Relaxed structures: Ta3WMo2N4

One point defect at a time was put into Ta3WMo2N4: W-on-Mo antisite (14-fold site); Mo vacancy (5-fold site). The perfect cell has 40 atoms. Its lattice was held, and the atoms relaxed.

Ta3WMo2N4 (P4mm), relaxed in r2SCAN (VASP):
{"group": "P4mm", "cell": {"a": 3.031, "c": 12.681}, "sites": [["Mo", "1b", 0.5, 0.5, 0.5005], ["Mo", "1b", 0.5, 0.5, 0.8528], ["N", "1a", 0, 0, 0.1747], ["N", "1a", 0, 0, 0.826], ["N", "1b", 0.5, 0.5, 0.3235], ["N", "1b", 0.5, 0.5, 0.6774], ["Ta", "1a", 0, 0, 0.3557], ["Ta", "1a", 0, 0, 0.6466], ["Ta", "1b", 0.5, 0.5, 0.1474], ["W", "1a", 0, 0, 0.9954]]}

Ta3WMo2N4 (P4mm), relaxed in PBEsol (VASP):
{"group": "P4mm", "cell": {"a": 3.022, "c": 12.54}, "sites": [["Mo", "1b", 0.5, 0.5, 0.5004], ["Mo", "1b", 0.5, 0.5, 0.8514], ["N", "1a", 0, 0, 0.1741], ["N", "1a", 0, 0, 0.8261], ["N", "1b", 0.5, 0.5, 0.3247], ["N", "1b", 0.5, 0.5, 0.6766], ["Ta", "1a", 0, 0, 0.3539], ["Ta", "1a", 0, 0, 0.648], ["Ta", "1b", 0.5, 0.5, 0.1491], ["W", "1a", 0, 0, 0.9957]]}

A neutral W-on-Mo antisite (14-fold site) in Ta3WMo2N4 (P4mm), 40-atom cell, relaxed in r2SCAN (VASP):
{"group": "I4mm", "cell": {"a": 6.063, "c": 25.362}, "sites": [["Mo", "2a", 0, 0, 0.3235], ["Mo", "2a", 0, 0, 0.8235], ["Mo", "2a", 0, 0, 0.9998], ["Mo", "4b", 0, 0.5, 0.3235], ["Mo", "4b", 0, 0.5, 0.4998], ["N", "2a", 0, 0, 0.0883], ["N", "2a", 0, 0, 0.4112], ["N", "2a", 0, 0, 0.5883], ["N", "2a", 0, 0, 0.9112], ["N", "4b", 0, 0.5, 0.0883], ["N", "4b", 0, 0.5, 0.4112], ["N", "8c", 0.25, 0.25, 0.1627], ["N", "8c", 0.25, 0.25, 0.837], ["Ta", "2a", 0, 0, 0.1764], ["Ta", "2a", 0, 0, 0.6763], ["Ta", "4b", 0, 0.5, 0.1764], ["Ta", "8c", 0.2497, 0.2497, 0.0723], ["Ta", "8c", 0.2498, 0.2498, 0.9266], ["W", "2a", 0, 0, 0.4998], ["W", "8c", 0.25, 0.25, 0.7523]]}

A neutral W-on-Mo antisite (14-fold site) in Ta3WMo2N4 (P4mm), 40-atom cell, relaxed in PBEsol (VASP):
{"group": "I4mm", "cell": {"a": 6.043, "c": 25.079}, "sites": [["Mo", "2a", 0, 0, 0.3242], ["Mo", "2a", 0, 0, 0.8242], ["Mo", "2a", 0, 0, 0.9998], ["Mo", "4b", 0, 0.5, 0.3242], ["Mo", "4b", 0, 0.5, 0.4998], ["N", "2a", 0, 0, 0.0877], ["N", "2a", 0, 0, 0.4115], ["N", "2a", 0, 0, 0.5878], ["N", "2a", 0, 0, 0.9116], ["N", "4b", 0, 0.5, 0.0877], ["N", "4b", 0, 0.5, 0.4116], ["N", "8c", 0.25, 0.25, 0.163], ["N", "8c", 0.25, 0.25, 0.8369], ["Ta", "2a", 0, 0, 0.1756], ["Ta", "2a", 0, 0, 0.6755], ["Ta", "4b", 0, 0.5, 0.1755], ["Ta", "8c", 0.2496, 0.2496, 0.0732], ["Ta", "8c", 0.2497, 0.2497, 0.9258], ["W", "2a", 0, 0, 0.4998], ["W", "8c", 0.25, 0.25, 0.7521]]}

A neutral Mo vacancy (5-fold site) in Ta3WMo2N4 (P4mm), 40-atom cell, relaxed in r2SCAN (VASP):
{"group": "I4mm", "cell": {"a": 6.063, "c": 25.362}, "sites": [["Mo", "2a", 0, 0, 0.5006], ["Mo", "2a", 0, 0, 0.824], ["Mo", "2a", 0, 0, 0.9995], ["Mo", "4b", 0, 0.5, 0.3233], ["Mo", "4b", 0, 0.5, 0.4994], ["N", "2a", 0, 0, 0.0881], ["N", "2a", 0, 0, 0.4149], ["N", "2a", 0, 0, 0.5889], ["N", "2a", 0, 0, 0.9124], ["N", "4b", 0, 0.5, 0.0878], ["N", "4b", 0, 0.5, 0.411], ["N", "8c", 0.2449, 0.2449, 0.836], ["N", "8c", 0.2488, 0.2488, 0.1634], ["Ta", "2a", 0, 0, 0.179], ["Ta", "2a", 0, 0, 0.6782], ["Ta", "4b", 0, 0.5, 0.1761], ["Ta", "8c", 0.247, 0.247, 0.4235], ["Ta", "8c", 0.25, 0.25, 0.0728], ["W", "8c", 0.2454, 0.2454, 0.753]]}

A neutral Mo vacancy (5-fold site) in Ta3WMo2N4 (P4mm), 40-atom cell, relaxed in PBEsol (VASP):
{"group": "I4mm", "cell": {"a": 6.043, "c": 25.079}, "sites": [["Mo", "2a", 0, 0, 0.5007], ["Mo", "2a", 0, 0, 0.825], ["Mo", "2a", 0, 0, 0.9994], ["Mo", "4b", 0, 0.5, 0.3242], ["Mo", "4b", 0, 0.5, 0.4995], ["N", "2a", 0, 0, 0.0878], ["N", "2a", 0, 0, 0.4149], ["N", "2a", 0, 0, 0.5885], ["N", "2a", 0, 0, 0.9128], ["N", "4b", 0, 0.5, 0.0872], ["N", "4b", 0, 0.5, 0.4115], ["N", "8c", 0.2468, 0.2468, 0.8358], ["N", "8c", 0.2491, 0.2491, 0.1635], ["Ta", "2a", 0, 0, 0.1781], ["Ta", "2a", 0, 0, 0.6773], ["Ta", "4b", 0, 0.5, 0.1754], ["Ta", "8c", 0.2466, 0.2466, 0.423], ["Ta", "8c", 0.2499, 0.2499, 0.0736], ["W", "8c", 0.2455, 0.2455, 0.7528]]}
